Relaxed structures: KCl

In KCl, every Cl atom was replaced by F, Br or I. Each began in the structure of KCl, and the atoms and the lattice relaxed within its symmetry.

KF (Fm-3m), relaxed in PBE (Quantum ESPRESSO):
{"group": "Fm-3m", "cell": {"a": 5.415}, "sites": [["F", "4b", 0, 0, 0.5], ["K", "4a", 0, 0, 0]]}

KF (Fm-3m), relaxed in r2SCAN (GPAW):
{"group": "Fm-3m", "cell": {"a": 5.29}, "sites": [["F", "4b", 0, 0, 0.5], ["K", "4a", 0, 0, 0]]}

KBr (Fm-3m), relaxed in PBE (Quantum ESPRESSO):
{"group": "Fm-3m", "cell": {"a": 6.703}, "sites": [["Br", "4b", 0, 0, 0.5], ["K", "4a", 0, 0, 0]]}

KI (Fm-3m), relaxed in PBE (Quantum ESPRESSO):
{"group": "Fm-3m", "cell": {"a": 7.181}, "sites": [["I", "4b", 0, 0, 0.5], ["K", "4a", 0, 0, 0]]}

KI (Fm-3m), relaxed in LDA (SIESTA):
{"group": "Fm-3m", "cell": {"a": 6.789}, "sites": [["I", "4b", 0, 0, 0.5], ["K", "4a", 0, 0, 0]]}

KBr (Fm-3m), held on the lattice of KCl, relaxed in PBE (Quantum ESPRESSO):
{"group": "Fm-3m", "cell": {"a": 6.379}, "sites": [["Br", "4b", 0, 0, 0.5], ["K", "4a", 0, 0, 0]]}

KBr (Fm-3m), held on the lattice of KCl, relaxed in LDA (SIESTA):
{"group": "Fm-3m", "cell": {"a": 6.069}, "sites": [["Br", "4b", 0, 0, 0.5], ["K", "4a", 0, 0, 0]]}
